Relaxed structures: Ag2Te2S

In Ag2Te2S, every Ag atom was replaced by Cu or Au. Each began in the structure of Ag2Te2S, and the atoms and the lattice relaxed within its symmetry.

Ag2Te2S (C2/m), relaxed in N12 (VASP):
{"group": "C2/m", "cell": {"a": 17.028, "b": 4.362, "c": 7.191, "beta": 90.71}, "sites": [["Ag", "4i", 0.0698, 0, 0.111], ["Ag", "4i", 0.1621, 0.5, 0.6802], ["S", "4i", 0.1349, 0.5, 0.0544], ["Te", "4i", 0.0539, 0, 0.6467], ["Te", "4i", 0.2298, 0.5, 0.3041]]}

Ag2Te2S (C2/m), relaxed in r2SCAN+SOC (our DFT code):
{"group": "C2/m", "cell": {"a": 17.338, "b": 4.353, "c": 7.258, "beta": 90.49}, "sites": [["Ag", "4i", 0.0676, 0, 0.1131], ["Ag", "4i", 0.1652, 0.5, 0.683], ["S", "4i", 0.1331, 0.5, 0.0451], ["Te", "4i", 0.0532, 0, 0.6445], ["Te", "4i", 0.2253, 0.5, 0.2999]]}

Ag2Te2S (C2/m), relaxed in HSE06 (our DFT code):
{"group": "C2/m", "cell": {"a": 17.365, "b": 4.347, "c": 7.314, "beta": 92.25}, "sites": [["Ag", "4i", 0.0688, 0, 0.1207], ["Ag", "4i", 0.1639, 0.5, 0.682], ["S", "4i", 0.1346, 0.5, 0.049], ["Te", "4i", 0.052, 0, 0.6459], ["Te", "4i", 0.2269, 0.5, 0.3022]]}

Ag2Te2S (C2/m), relaxed in HISS+SOC (our DFT code):
{"group": "C2/m", "cell": {"a": 17.375, "b": 4.336, "c": 7.322, "beta": 92.45}, "sites": [["Ag", "4i", 0.0687, 0, 0.1218], ["Ag", "4i", 0.1643, 0.5, 0.6854], ["S", "4i", 0.1342, 0.5, 0.0502], ["Te", "4i", 0.0515, 0, 0.645], ["Te", "4i", 0.2263, 0.5, 0.301]]}

Ag2Te2S (C2/m), relaxed in LDA (SIESTA):
{"group": "C2/m", "cell": {"a": 16.965, "b": 4.267, "c": 7.022, "beta": 90.61}, "sites": [["Ag", "4i", 0.0675, 0, 0.8935], ["Ag", "4i", 0.1652, 0.5, 0.3186], ["S", "4i", 0.1304, 0.5, 0.9643], ["Te", "4i", 0.0562, 0, 0.3537], ["Te", "4i", 0.2256, 0.5, 0.6986]]}

Cu2Te2S (C2/m), relaxed in PBEsol (our DFT code):
{"group": "C2/m", "cell": {"a": 16.606, "b": 3.895, "c": 6.78, "beta": 93.58}, "sites": [["Cu", "4i", 0.0662, 0, 0.9149], ["Cu", "4i", 0.1657, 0.5, 0.3068], ["S", "4i", 0.1293, 0.5, 0.9698], ["Te", "4i", 0.0528, 0, 0.3389], ["Te", "4i", 0.223, 0.5, 0.6857]]}

Cu2Te2S (C2/m), relaxed in N12 (VASP):
{"group": "C2/m", "cell": {"a": 17.022, "b": 3.886, "c": 6.666, "beta": 92.21}, "sites": [["Cu", "4i", 0.0654, 0, 0.9123], ["Cu", "4i", 0.1655, 0.5, 0.3029], ["S", "4i", 0.1299, 0.5, 0.9641], ["Te", "4i", 0.0507, 0, 0.3397], ["Te", "4i", 0.2224, 0.5, 0.6821]]}

Cu2Te2S (C2/m), relaxed in r2SCAN+SOC (our DFT code):
{"group": "C2/m", "cell": {"a": 16.673, "b": 3.975, "c": 6.858, "beta": 93.39}, "sites": [["Cu", "4i", 0.0661, 0, 0.9121], ["Cu", "4i", 0.1665, 0.5, 0.3025], ["S", "4i", 0.1283, 0.5, 0.9636], ["Te", "4i", 0.0523, 0, 0.3416], ["Te", "4i", 0.2232, 0.5, 0.6898]]}

Cu2Te2S (C2/m), relaxed in HSE06 (our DFT code):
{"group": "C2/m", "cell": {"a": 17.167, "b": 3.946, "c": 6.766, "beta": 90.6}, "sites": [["Cu", "4i", 0.0663, 0, 0.9014], ["Cu", "4i", 0.1669, 0.5, 0.3026], ["S", "4i", 0.1303, 0.5, 0.9629], ["Te", "4i", 0.0488, 0, 0.3411], ["Te", "4i", 0.222, 0.5, 0.6866]]}

Cu2Te2S (C2/m), relaxed in HISS+SOC (our DFT code):
{"group": "C2/m", "cell": {"a": 17.121, "b": 3.927, "c": 6.827, "beta": 90.14}, "sites": [["Cu", "4i", 0.0664, 0, 0.1042], ["Cu", "4i", 0.1712, 0.5, 0.7105], ["S", "4i", 0.13, 0.5, 0.0398], ["Te", "4i", 0.0477, 0, 0.6578], ["Te", "4i", 0.2208, 0.5, 0.3125]]}

Cu2Te2S (C2/m), relaxed in LDA (SIESTA):
{"group": "C2/m", "cell": {"a": 16.416, "b": 3.892, "c": 6.759, "beta": 94.75}, "sites": [["Cu", "4i", 0.0644, 0, 0.9154], ["Cu", "4i", 0.1673, 0.5, 0.3021], ["S", "4i", 0.1262, 0.5, 0.9692], ["Te", "4i", 0.0563, 0, 0.3449], ["Te", "4i", 0.2224, 0.5, 0.69]]}

Au2Te2S (C2/m), unstable to distortion according to a learned potential, relaxed in PBEsol (our DFT code):
{"group": "C2/m", "cell": {"a": 14.641, "b": 3.99, "c": 9.032, "beta": 102.34}, "sites": [["Au", "4i", 0.0517, 0, 0.8834], ["Au", "4i", 0.2065, 0.5, 0.2965], ["S", "4i", 0.1461, 0.5, 0.9656], ["Te", "4i", 0.0939, 0, 0.3442], ["Te", "4i", 0.1696, 0.5, 0.706]]}

Au2Te2S (C2/m), unstable to distortion according to a learned potential, relaxed in N12 (VASP):
{"group": "C2/m", "cell": {"a": 14.922, "b": 4.007, "c": 9.544, "beta": 101.55}, "sites": [["Au", "4i", 0.0389, 0, 0.8694], ["Au", "4i", 0.2114, 0.5, 0.2871], ["S", "4i", 0.1329, 0.5, 0.9476], ["Te", "4i", 0.1045, 0, 0.3394], ["Te", "4i", 0.1693, 0.5, 0.7156]]}

Au2Te2S (C2/m), unstable to distortion according to a learned potential, relaxed in r2SCAN+SOC (our DFT code):
{"group": "C2/m", "cell": {"a": 15.145, "b": 3.995, "c": 9.63, "beta": 103.71}, "sites": [["Au", "4i", 0.0392, 0, 0.8774], ["Au", "4i", 0.2144, 0.5, 0.284], ["S", "4i", 0.1364, 0.5, 0.9518], ["Te", "4i", 0.1067, 0, 0.3312], ["Te", "4i", 0.1663, 0.5, 0.716]]}

Au2Te2S (C2/m), unstable to distortion according to a learned potential, relaxed in HSE06 (our DFT code):
{"group": "C2/m", "cell": {"a": 15.554, "b": 4.012, "c": 9.901, "beta": 104.64}, "sites": [["Au", "4i", 0.0324, 0, 0.87], ["Au", "4i", 0.2199, 0.5, 0.2745], ["S", "4i", 0.1303, 0.5, 0.9409], ["Te", "4i", 0.1179, 0, 0.3215], ["Te", "4i", 0.1651, 0.5, 0.7198]]}

Au2Te2S (C2/m), unstable to distortion according to a learned potential, relaxed in HISS+SOC (our DFT code):
{"group": "C2/m", "cell": {"a": 15.554, "b": 3.993, "c": 9.779, "beta": 106.18}, "sites": [["Au", "4i", 0.0348, 0, 0.873], ["Au", "4i", 0.2211, 0.5, 0.2743], ["S", "4i", 0.1323, 0.5, 0.9405], ["Te", "4i", 0.1196, 0, 0.3184], ["Te", "4i", 0.1646, 0.5, 0.7172]]}

Au2Te2S (C2/m), unstable to distortion according to a learned potential, relaxed in LDA (SIESTA) (doubtful: it relaxed to a cell whose proportions differ from the given one's by over 8%):
{"group": "C2/m", "cell": {"a": 14.486, "b": 3.987, "c": 8.438, "beta": 100.8}, "sites": [["Au", "4i", 0.0704, 0, 0.9108], ["Au", "4i", 0.2015, 0.5, 0.3123], ["S", "4i", 0.1651, 0.5, 0.9817], ["Te", "4i", 0.0769, 0, 0.3326], ["Te", "4i", 0.1699, 0.5, 0.6836]]}

Cu2Te2S (C2/m), held on the lattice of Ag2Te2S, relaxed in r2SCAN (our DFT code) (doubtful: a control may not isolate what it is meant to, or may not be quite as described):
{"group": "C2/m", "cell": {"a": 17.297, "b": 4.355, "c": 7.265, "beta": 90.64}, "sites": [["Cu", "4i", 0.0689, 0, 0.0893], ["Cu", "4i", 0.1511, 0.5, 0.8087], ["S", "4i", 0.1255, 0.5, 0.127], ["Te", "4i", 0.0585, 0, 0.7182], ["Te", "4i", 0.2411, 0, 0.724]]}

Cu2Te2S (C2/m), held on the lattice of Ag2Te2S, relaxed in PBEsol (our DFT code) (doubtful: a control may not isolate what it is meant to, or may not be quite as described):
{"group": "C2/m", "cell": {"a": 17.213, "b": 4.272, "c": 7.094, "beta": 90.03}, "sites": [["Cu", "4i", 0.0694, 0, 0.0892], ["Cu", "4i", 0.1502, 0.5, 0.8078], ["S", "4i", 0.1243, 0.5, 0.1288], ["Te", "4i", 0.0584, 0, 0.7111], ["Te", "4i", 0.2403, 0, 0.7172]]}

Cu2Te2S (C2/m), held on the lattice of Ag2Te2S, relaxed in N12 (VASP) (doubtful: a control may not isolate what it is meant to, or may not be quite as described):
{"group": "C2/m", "cell": {"a": 17.034, "b": 4.363, "c": 7.189, "beta": 90.7}, "sites": [["Cu", "4i", 0.0739, 0, 0.0846], ["Cu", "4i", 0.1464, 0.5, 0.8133], ["S", "4i", 0.1303, 0.5, 0.1328], ["Te", "4i", 0.0553, 0, 0.717], ["Te", "4i", 0.2363, 0, 0.7186]]}

Cu2Te2S (C2/m), held on the lattice of Ag2Te2S, relaxed in r2SCAN+SOC (our DFT code) (doubtful: a control may not isolate what it is meant to, or may not be quite as described):
{"group": "C2/m", "cell": {"a": 17.334, "b": 4.353, "c": 7.26, "beta": 90.5}, "sites": [["Cu", "4i", 0.069, 0, 0.0899], ["Cu", "4i", 0.1511, 0.5, 0.8106], ["S", "4i", 0.1249, 0.5, 0.1278], ["Te", "4i", 0.0588, 0, 0.7185], ["Te", "4i", 0.241, 0, 0.7246]]}

Cu2Te2S (C2/m), held on the lattice of Ag2Te2S, relaxed in HSE06 (our DFT code) (doubtful: a control may not isolate what it is meant to, or may not be quite as described):
{"group": "C2/m", "cell": {"a": 17.36, "b": 4.347, "c": 7.317, "beta": 92.25}, "sites": [["Cu", "4i", 0.0728, 0, 0.0953], ["Cu", "4i", 0.1498, 0.5, 0.8006], ["S", "4i", 0.1341, 0.5, 0.1276], ["Te", "4i", 0.0567, 0, 0.7181], ["Te", "4i", 0.2375, 0, 0.7127]]}

Cu2Te2S (C2/m), held on the lattice of Ag2Te2S, relaxed in HISS+SOC (our DFT code) (doubtful: a control may not isolate what it is meant to, or may not be quite as described):
{"group": "C2/m", "cell": {"a": 17.378, "b": 4.334, "c": 7.324, "beta": 92.49}, "sites": [["Cu", "4i", 0.0748, 0, 0.1019], ["Cu", "4i", 0.1502, 0.5, 0.8024], ["S", "4i", 0.1357, 0.5, 0.1288], ["Te", "4i", 0.0566, 0, 0.7197], ["Te", "4i", 0.237, 0, 0.7126]]}

Cu2Te2S (C2/m), held on the lattice of Ag2Te2S, relaxed in LDA (SIESTA) (doubtful: a control may not isolate what it is meant to, or may not be quite as described):
{"group": "C2/m", "cell": {"a": 16.969, "b": 4.267, "c": 7.023, "beta": 90.6}, "sites": [["Cu", "4i", 0.0689, 0, 0.9203], ["Cu", "4i", 0.1516, 0.5, 0.2024], ["S", "4i", 0.1198, 0.5, 0.8833], ["Te", "4i", 0.0581, 0, 0.3019], ["Te", "4i", 0.2452, 0, 0.2843]]}
